Relaxed structures: Bi2O2Se

Biaxial strain was applied to Bi2O2Se in the (110) plane. Positive strain is tensile. The atoms and the rest of the lattice relaxed, so that the only stress is the imposed one.

Bi2O2Se (I4/mmm), -0.8% biaxial strain in the (110) plane, relaxed in PBEsol (Quantum ESPRESSO):
{"group": "Fmmm", "cell": {"a": 5.439, "b": 5.509, "c": 12.054}, "sites": [["Bi", "8i", 0, 0, 0.355], ["O", "8f", 0.25, 0.25, 0.25], ["Se", "4a", 0, 0, 0]]}

Bi2O2Se (I4/mmm), +0.8% biaxial strain in the (110) plane, relaxed in PBEsol (Quantum ESPRESSO):
{"group": "Fmmm", "cell": {"a": 5.458, "b": 5.527, "c": 12.249}, "sites": [["Bi", "8i", 0, 0, 0.3539], ["O", "8f", 0.25, 0.25, 0.25], ["Se", "4a", 0, 0, 0]]}

Bi2O2Se (I4/mmm), +1.6% biaxial strain in the (110) plane, relaxed in PBEsol (Quantum ESPRESSO):
{"group": "Fmmm", "cell": {"a": 5.434, "b": 5.571, "c": 12.346}, "sites": [["Bi", "8i", 0, 0, 0.3532], ["O", "8f", 0.25, 0.25, 0.25], ["Se", "4a", 0, 0, 0]]}

Bi2O2Se (I4/mmm), +1.6% biaxial strain in the (110) plane, other dimensions held, relaxed in PBEsol (Quantum ESPRESSO):
{"group": "Fmmm", "cell": {"a": 5.483, "b": 5.571, "c": 12.346}, "sites": [["Bi", "8i", 0, 0, 0.3528], ["O", "8f", 0.25, 0.25, 0.25], ["Se", "4a", 0, 0, 0]]}
